MgDy2Ni2 (P4/mbm)

The starting structure is Materials Project mp-1206447.

Method
VASP relaxed the atoms and the lattice in PBE, with PBE PAW potentials (Mg, Ni_pv, Dy_3), a 520 eV cutoff, Gaussian smearing of 0.1 eV and 4×4×7 k-points along the computed cell's own vectors. The spins are collinear and spin–orbit coupling is left out, so no moment has an orbital part. An atom's moment is the part within a sphere round it, so the atoms' moments needn't add up to the cell's.

Computing times, on virtual CPUs of a shared server
Method | k-points | Work | Runs | Total CPU time
PBE (VASP) | 4×4×7 | 1 cell of 10 atoms, relaxed | 7 | 7.6 h
A total includes any relaxation, mostly from another method's geometry, and further runs for band edges, spin states, other properties or references, whose cells and meshes can differ.

The 4f electrons of Dy are frozen in the core, as in Dy³⁺, so no computed moment includes theirs. By Hund's rules the free ion has 10 μB, from spin and orbit together, and a crystal's field can lower that. The PBE formation energy is against the pure elements, each relaxed by the same method, and has no fitted corrections. In a test on known compounds, such values lay typically 0.05 eV per atom from measured enthalpies, and over 0.18 in one case of ten. It doesn't show whether the crystal is stable against other compounds.

Results
Net spin moment of the 10-atom cell, without the 4f electrons of Dy: PBE gives 0.00 μB
Formation energy: PBE gives −0.389 eV/atom
Volume: PBE gives 20.01 Å³ per atom

In PBE the state given has no atom with a moment of 0.1 μB or more, and no gap or one of under 0.1 eV. Its spins started with sizes of 1.5 μB on Ni. The crystal was first relaxed from a start with parallel spins, and two other patterns of signs were then tried at that geometry. Both ended with much the same moments as the first. An order that wasn't tried may lie lower. The relaxation kept the symmetry of the atoms and their starting spins. Any distortions of under 0.02 Å were then averaged out.

Structure
The crystal is tetragonal, P4/mbm (No. 127), with a = 7.313 Å, c = 3.742 Å. These and the sites are of the conventional cell, and the computed one has 10 atoms.

Element | Site | Position | Spin moment in PBE, without the 4f electrons of Dy (μB)
Mg | 2a | 0, 0, 0 | 0.00
Ni | 4g | 0.3788, 0.1212, 0 | 0.00
Dy | 4h | 0.1727, 0.3273, 1/2 | 0.00